Tetragonal Mo3W2Ru from first principles

This crystal was modelled from Ta3W2Ru (P4/mmm) by replacing Ta by Mo.

The geometry is from r2SCAN (our DFT code, 500 eV cutoff) under symmetry constraints. Values from the hybrid HSE06 (our DFT code) follow a separate relaxation.

Computing times, on virtual CPUs of a shared AMD EPYC server
Method | k-points | One run
r2SCAN (our DFT code) | 11×11×4 | 35 s on 1 CPU
TPSS (VASP) | 11×11×4 | not given
HSE06 (our DFT code) | 9×9×3 | 63 s on 2 CPUs
One run is the wall time to compute the 6-atom cell from scratch, at fixed geometry with those k-points, plus any analysis of its bands, orbitals and charges, which differs between methods.

A machine-learned potential finds that this structure, once disturbed, distorts and gains at least 9 meV per atom. The plasma energy is the unscreened one, from the bands' slopes on the Fermi surface, which was sampled on a fine grid of its own, and not on the k-mesh. It is not the plasmon's energy, which is shifted by transitions between bands. Among metals that have been measured, Drude fits to optical data mostly come within 10% of such values for simple and noble metals. They are up to about 40% lower for transition metals and their compounds, and lower still for strongly correlated ones. The mean over directions is a root mean square. Spin-orbit coupling can matter with W: in tests on metals with 5d elements, it lowered the plasma energy by 5% typically and 17% at most. The product ρλ of resistivity and mean free path follows from the Fermi surface alone, which was sampled on a fine grid of its own, and not on the k-mesh. It assumes one mean free path λ for all electrons, and gives neither ρ nor λ by itself. The smaller it is, the less resistivity a thin film's or wire's surfaces add. As a guide to real films it is rough: among metals that have been measured, fits to resistivity against thickness match it for some, and are larger for most, at times tenfold. The mean over directions is a harmonic one, and can be far from the value in any one direction: here the values in the basal plane and along c differ by a factor of up to 1.5. Spin-orbit coupling can matter with W: in tests on W and Pt, it raised ρλ by 10 to 25%. HSE06 tends to make a metal's bands too wide and its moments too large, so a GGA is often nearer to measurement.

The crystal is tetragonal (P4/mmm). Its primitive cell in extended XYZ format, in Å:
6
Lattice="3.141 0 0 0 3.141 0 0 0 9.4099" pbc="T T T"
Ru 1.57 1.57 4.705
Mo 0 0 0
Mo 0 0 3.112
Mo 0 0 6.298
W 1.57 1.57 1.593
W 1.57 1.57 7.817

At 0 K, PBEsol in our DFT code finds no imaginary vibration at the zone centre. In r2SCAN it is unstable against its elements.

Formation energy (eV/atom): r2SCAN gives 0.119, HSE06 gives 0.130
Volume per atom (Å³): r2SCAN gives 15.47, HSE06 gives 15.29
Drude plasma energy (mean over directions), in eV: r2SCAN gives 5.34
Resistivity times mean free path, ρλ (mean over directions), in 10⁻¹⁶ Ω m²: r2SCAN gives 8.02

It has no band gap in r2SCAN, and the states at the Fermi level are mainly Mo d and Ru d. It has none in HSE06 either. The machine-learned potential SevenNet-0 disagrees on the formation energy, giving −0.040 eV/atom.